Relaxed structures: PbSn4S5

A uniaxial stress strained PbSn4S5 along [001]. Positive strain is tensile. The atoms and the rest of the lattice relaxed, so that the only stress is the imposed one.

PbSn4S5 (I4/mmm), -2% uniaxial strain along [001], relaxed in PBEsol (VASP):
{"group": "I4/mmm", "cell": {"a": 4.089, "c": 28.294}, "sites": [["Pb", "2a", 0, 0, 0], ["S", "2b", 0, 0, 0.5], ["S", "4e", 0, 0, 0.1023], ["S", "4e", 0, 0, 0.3006], ["Sn", "4e", 0, 0, 0.2004], ["Sn", "4e", 0, 0, 0.3993]]}

PbSn4S5 (I4/mmm), -1% uniaxial strain along [001], relaxed in PBEsol (VASP):
{"group": "I4/mmm", "cell": {"a": 4.085, "c": 28.582}, "sites": [["Pb", "2a", 0, 0, 0], ["S", "2b", 0, 0, 0.5], ["S", "4e", 0, 0, 0.1023], ["S", "4e", 0, 0, 0.3007], ["Sn", "4e", 0, 0, 0.2003], ["Sn", "4e", 0, 0, 0.3992]]}

PbSn4S5 (I4/mmm), +1% uniaxial strain along [001], relaxed in PBEsol (VASP):
{"group": "I4/mmm", "cell": {"a": 4.078, "c": 29.16}, "sites": [["Pb", "2a", 0, 0, 0], ["S", "2b", 0, 0, 0.5], ["S", "4e", 0, 0, 0.1026], ["S", "4e", 0, 0, 0.301], ["Sn", "4e", 0, 0, 0.2], ["Sn", "4e", 0, 0, 0.3989]]}

PbSn4S5 (I4/mmm), +2% uniaxial strain along [001], relaxed in PBEsol (VASP):
{"group": "I4/mmm", "cell": {"a": 4.074, "c": 29.449}, "sites": [["Pb", "2a", 0, 0, 0], ["S", "2b", 0, 0, 0.5], ["S", "4e", 0, 0, 0.1029], ["S", "4e", 0, 0, 0.3015], ["Sn", "4e", 0, 0, 0.1997], ["Sn", "4e", 0, 0, 0.3987]]}

PbSn4S5 (I4/mmm), +2% uniaxial strain along [001], other dimensions held, relaxed in PBEsol (VASP):
{"group": "I4/mmm", "cell": {"a": 4.081, "c": 29.449}, "sites": [["Pb", "2a", 0, 0, 0], ["S", "2b", 0, 0, 0.5], ["S", "4e", 0, 0, 0.1029], ["S", "4e", 0, 0, 0.3015], ["Sn", "4e", 0, 0, 0.1996], ["Sn", "4e", 0, 0, 0.3987]]}
